Relaxed structures: Ti2RuNi2Al5

Films of Ti2RuNi2Al5 with (110) faces were cut to different thicknesses. Each has the bulk's composition, and bare surfaces. Indices refer to the conventional cell of the ordered crystal (P4/mmm). The in-plane lattice was held at the bulk's, and all atoms relaxed.

The (110) surface of Ti2RuNi2Al5 (P4/mmm), 4.1 Å film, spin-polarized, relaxed in r2SCAN:
20
Lattice="16.4311 0 0 0 4.109 0 0 0 15.0505" pbc="T T F"
Ru 0 2.054 6.425
Al 1.419 0 6.507
Al 4.149 0 6.475
Al 12.283 0 6.475
Al 15.012 0 6.507
Ni 2.863 2.054 6.531
Ni 13.568 2.054 6.531
Ti 6.093 2.054 6.648
Ti 10.338 2.054 6.648
Al 8.216 0 6.66
Ti 6.093 0 8.402
Ti 10.338 0 8.402
Al 8.216 2.054 8.39
Ni 2.863 0 8.519
Ni 13.568 0 8.519
Al 1.419 2.054 8.543
Al 15.012 2.054 8.543
Ru 0 0 8.625
Al 4.149 2.054 8.576
Al 12.283 2.054 8.576

The (110) surface of Ti2RuNi2Al5 (P4/mmm), 4.1 Å film, spin-polarized, relaxed in PBEsol:
20
Lattice="16.3244 0 0 0 4.1011 0 0 0 15.0505" pbc="T T F"
Al 1.412 0 6.465
Al 4.15 0 6.494
Al 12.174 0 6.494
Al 14.913 0 6.465
Ru 0 2.051 6.451
Ni 2.837 2.051 6.537
Ni 13.488 2.051 6.537
Al 8.162 0 6.636
Ti 6.083 2.051 6.649
Ti 10.242 2.051 6.649
Ti 6.083 0 8.402
Ti 10.242 0 8.402
Al 8.162 2.051 8.415
Ni 2.837 0 8.514
Ni 13.488 0 8.514
Ru 0 0 8.599
Al 1.412 2.051 8.586
Al 4.15 2.051 8.557
Al 12.174 2.051 8.557
Al 14.913 2.051 8.586

The (110) surface of Ti2RuNi2Al5 (P4/mmm), 6.2 Å film, relaxed in r2SCAN:
30
Lattice="16.4311 0 0 0 4.109 0 0 0 17.1011" pbc="T T F"
Al 1.45 0 6.405
Al 14.981 0 6.405
Ru 0 2.054 6.44
Al 4.215 0 6.472
Al 12.216 0 6.472
Ni 2.865 2.054 6.607
Ni 13.567 2.054 6.607
Al 8.216 0 6.699
Ti 6.209 2.054 6.656
Ti 10.222 2.054 6.656
Ru 0 0 8.551
Ni 2.844 0 8.551
Ti 6.045 0 8.551
Ti 10.386 0 8.551
Ni 13.587 0 8.551
Al 1.401 2.054 8.551
Al 4.206 2.054 8.551
Al 8.216 2.054 8.551
Al 12.225 2.054 8.551
Al 15.031 2.054 8.551
Al 8.216 0 10.402
Ti 6.209 2.054 10.445
Ti 10.222 2.054 10.445
Ni 2.865 2.054 10.494
Ni 13.567 2.054 10.494
Al 4.215 0 10.629
Al 12.216 0 10.629
Al 1.45 0 10.696
Al 14.981 0 10.696
Ru 0 2.054 10.661

The (110) surface of Ti2RuNi2Al5 (P4/mmm), 6.2 Å film, relaxed in PBEsol:
30
Lattice="16.3244 0 0 0 4.1011 0 0 0 17.1011" pbc="T T F"
Al 1.441 0 6.388
Al 14.883 0 6.388
Al 4.206 0 6.466
Al 12.118 0 6.466
Ru 0 2.051 6.455
Ni 2.85 2.051 6.603
Ni 13.474 2.051 6.603
Al 8.162 0 6.695
Ti 6.182 2.051 6.677
Ti 10.142 2.051 6.677
Ru 0 0 8.551
Ni 2.838 0 8.551
Ti 6.005 0 8.551
Ti 10.319 0 8.551
Ni 13.487 0 8.551
Al 1.404 2.051 8.551
Al 4.191 2.051 8.551
Al 8.162 2.051 8.551
Al 12.134 2.051 8.551
Al 14.921 2.051 8.551
Al 8.162 0 10.406
Ti 6.182 2.051 10.424
Ti 10.142 2.051 10.424
Ni 2.85 2.051 10.498
Ni 13.474 2.051 10.498
Al 4.206 0 10.636
Al 12.118 0 10.636
Ru 0 2.051 10.646
Al 1.441 0 10.713
Al 14.883 0 10.713

The (110) surface of Ti2RuNi2Al5 (P4/mmm), 8.2 Å film, relaxed in r2SCAN:
40
Lattice="16.4311 0 0 0 4.109 0 0 0 19.1516" pbc="T T F"
Al 1.474 0 6.411
Al 14.957 0 6.411
Ru 0 2.054 6.371
Al 4.245 0 6.527
Al 12.186 0 6.527
Ni 2.89 2.054 6.563
Ni 13.541 2.054 6.563
Al 8.216 0 6.717
Ti 6.217 2.054 6.698
Ti 10.214 2.054 6.698
Ru 0 0 8.537
Al 1.405 2.054 8.476
Al 4.214 2.054 8.523
Al 12.217 2.054 8.523
Al 15.026 2.054 8.476
Ni 2.846 0 8.615
Ti 6.111 0 8.597
Ti 10.32 0 8.597
Ni 13.585 0 8.615
Al 8.216 2.054 8.595
Ni 2.846 2.054 10.537
Ni 13.585 2.054 10.537
Al 4.214 0 10.628
Al 8.216 0 10.557
Al 12.217 0 10.628
Ru 0 2.054 10.614
Ti 6.111 2.054 10.554
Ti 10.32 2.054 10.554
Al 1.405 0 10.675
Al 15.026 0 10.675
Al 8.216 2.054 12.434
Ti 6.217 0 12.453
Ti 10.214 0 12.453
Ni 2.89 0 12.588
Ni 13.541 0 12.588
Al 4.245 2.054 12.625
Al 12.186 2.054 12.625
Al 1.474 2.054 12.741
Al 14.957 2.054 12.741
Ru 0 0 12.78

The (110) surface of Ti2RuNi2Al5 (P4/mmm), 8.2 Å film, relaxed in PBEsol:
40
Lattice="16.3244 0 0 0 4.1011 0 0 0 19.1516" pbc="T T F"
Al 1.467 0 6.392
Al 14.858 0 6.392
Ru 0 2.051 6.391
Al 4.239 0 6.52
Al 12.085 0 6.52
Ni 2.878 2.051 6.566
Ni 13.446 2.051 6.566
Al 8.162 0 6.715
Ti 6.186 2.051 6.713
Ti 10.138 2.051 6.713
Ru 0 0 8.538
Al 1.406 2.051 8.485
Al 4.204 2.051 8.528
Al 12.12 2.051 8.528
Al 14.918 2.051 8.485
Ni 2.839 0 8.61
Ti 6.081 0 8.599
Ti 10.243 0 8.599
Ni 13.485 0 8.61
Al 8.162 2.051 8.603
Al 8.162 0 10.548
Ni 2.839 2.051 10.541
Ni 13.485 2.051 10.541
Al 4.204 0 10.623
Al 12.12 0 10.623
Ru 0 2.051 10.613
Ti 6.081 2.051 10.552
Ti 10.243 2.051 10.552
Al 1.406 0 10.666
Al 14.918 0 10.666
Ti 6.186 0 12.439
Ti 10.138 0 12.439
Al 8.162 2.051 12.436
Ni 2.878 0 12.586
Ni 13.446 0 12.586
Al 4.239 2.051 12.631
Al 12.085 2.051 12.631
Ru 0 0 12.76
Al 1.467 2.051 12.759
Al 14.858 2.051 12.759
